Computed properties of Mo3VS8 (P63/mmc)

Mo3VS8 was built from Mo3VTe8 (Pmm2; itself made from MoTe2 by substitution) by replacing Te by S, then rearranging the V and Mo atoms into a pattern of space group P63/mmc.

We optimised the atoms and lattice with plane-wave r2SCAN+rVV10 in our DFT code, keeping the symmetry. We then ran the hybrid HSE06 (our DFT code) and the hybrid HSE12s (our DFT code) on the result. For comparison we relaxed it with rVV10 (our DFT code).

Computing times, on virtual CPUs of a shared AMD EPYC server
Method | k-points | One run
r2SCAN+rVV10 (our DFT code) | 6×6×3 | 40 s on 2 CPUs
r2SCAN+rVV10 (VASP) | 6×6×3 | not given
rVV10 (our DFT code) | 6×6×3 | 65 s on 1 CPU
MS-PBEl (VASP) | 6×6×3 | not given
r2SCAN+SOC (our DFT code) | 6×6×3 | 1.8 min on 4 CPUs
HSE06 (our DFT code) | 6×6×3 | 66 s on 12 CPUs
HSE12s (our DFT code) | 6×6×3 | 74 s on 12 CPUs
One run is the wall time to compute the 24-atom cell from scratch, at fixed geometry with those k-points, plus any analysis of its bands, orbitals and charges, which differs between methods.

The formation energy's elemental references include the S8 molecule. HSE06 tends to make a metal's bands too wide and its moments too large, so a GGA is often nearer to measurement. HSE12s tends to make a metal's bands too wide and its moments too large, so a GGA is often nearer to measurement. HSE12s is a refit of the screened hybrid HSE06, with more exact exchange of half the range. The density of states is a broadened average over interpolated bands, and can be 20% or more from the value at the Fermi level itself.

Formation energy (eV/atom): r2SCAN+rVV10 gives −1.065, rVV10 gives −0.966
Volume per atom (Å³): r2SCAN+rVV10 gives 17.74, rVV10 gives 18.26
Bulk modulus (GPa): rVV10 gives 57
Density of states within 0.4 eV of E_F (states/eV per atom): r2SCAN+rVV10 gives 0.33, HSE06 gives 0.24, rVV10 gives 0.38, HSE12s gives 0.26
Shear modulus (GPa): rVV10 gives 33

It has no band gap in r2SCAN+rVV10, and the states at the Fermi level are mainly Mo d and V d. It has none in HSE06 or HSE12s either. The tight-binding model GFN1-xTB disagrees on the density of states within 0.4 eV of E_F, giving 0.68 states/eV per atom.

At 0 K, rVV10 finds no imaginary vibration at the zone centre. In r2SCAN+rVV10 another ordering, of space group Pmm2, lies 2 meV/atom lower.

The crystal is hexagonal, P63/mmc (No. 194), with a = 6.365 Å, c = 12.137 Å. Its sites are V 2c (1/3, 2/3, 1/4); Mo 6h (0.3336, 0.1668, 1/4); S 12k (0.1699, 0.3398, 0.1254), 4f (2/3, 1/3, 0.1228).